Relaxed structures: YCrO4

Films of YCrO4 with (110) faces were cut to different thicknesses. Each has the bulk's composition, and bare surfaces. The in-plane lattice was held at the bulk's, and all atoms relaxed.

The (110) surface of YCrO4 (I41/amd), 5.0 Å film, spin-polarized, relaxed in r2SCAN (VASP):
12
Lattice="5.9333 0.0114 0 -2.6412 5.313 0 0 0 17.3468" pbc="T T F"
O 4.633 1.196 6.431
O -1.341 4.129 6.431
Cr -1.321 2.657 7.222
Y 2.967 0.006 7.627
O 3.174 2.288 8.196
O 0.119 3.036 8.196
O 1.439 0.379 9.151
O 1.853 4.945 9.151
Y 1.646 2.662 9.72
Cr 0 0 10.124
O -0.02 1.472 10.916
O 3.312 3.852 10.916

The (110) surface of YCrO4 (I41/amd), 5.0 Å film, spin-polarized, relaxed in PBEsol (VASP):
12
Lattice="5.8937 0.0018 0 -2.6321 5.2733 0 0 0 17.3468" pbc="T T F"
O 4.59 1.184 6.446
O -1.329 4.091 6.446
Cr -1.316 2.637 7.259
Y 2.947 0.001 7.607
O 3.147 2.268 8.211
O 0.114 3.007 8.211
O 1.43 0.37 9.136
O 1.831 4.905 9.136
Y 1.631 2.638 9.74
Cr 0 0 10.088
O -0.013 1.454 10.901
O 3.274 3.821 10.901

The (110) surface of YCrO4 (I41/amd), 7.5 Å film, spin-polarized, relaxed in r2SCAN (VASP):
18
Lattice="5.9333 0.0114 0 -2.6412 5.313 0 0 0 19.8541" pbc="T T F"
O 4.638 1.231 6.414
O -1.346 4.093 6.414
Cr -1.321 2.657 7.264
Y 2.967 0.006 7.592
O 3.224 2.322 8.218
O 0.068 3.002 8.218
O 1.421 0.492 9.011
O 1.871 4.833 9.011
Cr 0 0 9.927
Y 1.646 2.662 9.927
O -0.195 1.491 10.844
O 3.487 3.834 10.844
O 2.656 1.402 11.636
O 0.637 3.922 11.636
Y -1.321 2.657 12.262
Cr 2.967 0.006 12.59
O 4.263 0.625 13.44
O -0.971 4.699 13.44

The (110) surface of YCrO4 (I41/amd), 7.5 Å film, spin-polarized, relaxed in PBEsol (VASP):
18
Lattice="5.8937 0.0018 0 -2.6321 5.2733 0 0 0 19.8541" pbc="T T F"
O 4.597 1.213 6.44
O -1.335 4.062 6.44
Cr -1.316 2.637 7.298
Y 2.947 0.001 7.589
O 3.192 2.292 8.24
O 0.07 2.983 8.24
O 1.401 0.475 9.017
O 1.861 4.8 9.017
Cr 0 0 9.927
Y 1.631 2.638 9.927
O -0.201 1.466 10.837
O 3.462 3.81 10.837
O 2.637 1.396 11.614
O 0.625 3.88 11.614
Y -1.316 2.637 12.265
Cr 2.947 0.001 12.556
O 4.231 0.621 13.414
O -0.969 4.654 13.414

The (110) surface of YCrO4 (I41/amd), 10.0 Å film, spin-polarized, relaxed in r2SCAN (VASP):
24
Lattice="5.9333 0.0114 0 -2.6412 5.313 0 0 0 22.3614" pbc="T T F"
O 4.63 1.236 6.402
O -1.338 4.089 6.402
Cr -1.321 2.657 7.262
Y 2.967 0.006 7.579
O 3.226 2.325 8.213
O 0.066 2.999 8.213
O 1.402 0.471 8.988
O 1.89 4.853 8.988
Cr 0 0 9.92
Y 1.646 2.662 9.947
O -0.206 1.438 10.841
O 3.498 3.886 10.841
O 2.761 1.444 11.521
O 0.531 3.881 11.521
Cr 2.967 0.006 12.441
Y -1.321 2.657 12.415
O 4.369 0.477 13.374
O -1.077 4.848 13.374
O 0.26 2.319 14.149
O 3.032 3.005 14.149
Y 0 0 14.783
Cr 1.646 2.662 15.1
O 1.664 1.23 15.959
O 1.628 4.094 15.959

The (110) surface of YCrO4 (I41/amd), 10.0 Å film, spin-polarized, relaxed in PBEsol (VASP):
24
Lattice="5.8937 0.0018 0 -2.6321 5.2733 0 0 0 22.3614" pbc="T T F"
O 4.592 1.213 6.44
O -1.33 4.062 6.44
Cr -1.316 2.637 7.301
Y 2.947 0.001 7.587
O 3.191 2.292 8.242
O 0.07 2.983 8.242
O 1.384 0.461 9.01
O 1.878 4.814 9.01
Cr 0 0 9.936
Y 1.631 2.638 9.937
O -0.199 1.421 10.85
O 3.461 3.854 10.85
O 2.748 1.422 11.511
O 0.514 3.853 11.511
Cr 2.947 0.001 12.425
Y -1.316 2.637 12.424
O 4.331 0.462 13.352
O -1.069 4.813 13.352
O 0.244 2.291 14.119
O 3.017 2.984 14.119
Y 0 0 14.775
Cr 1.631 2.638 15.06
O 1.645 1.213 15.922
O 1.617 4.063 15.922
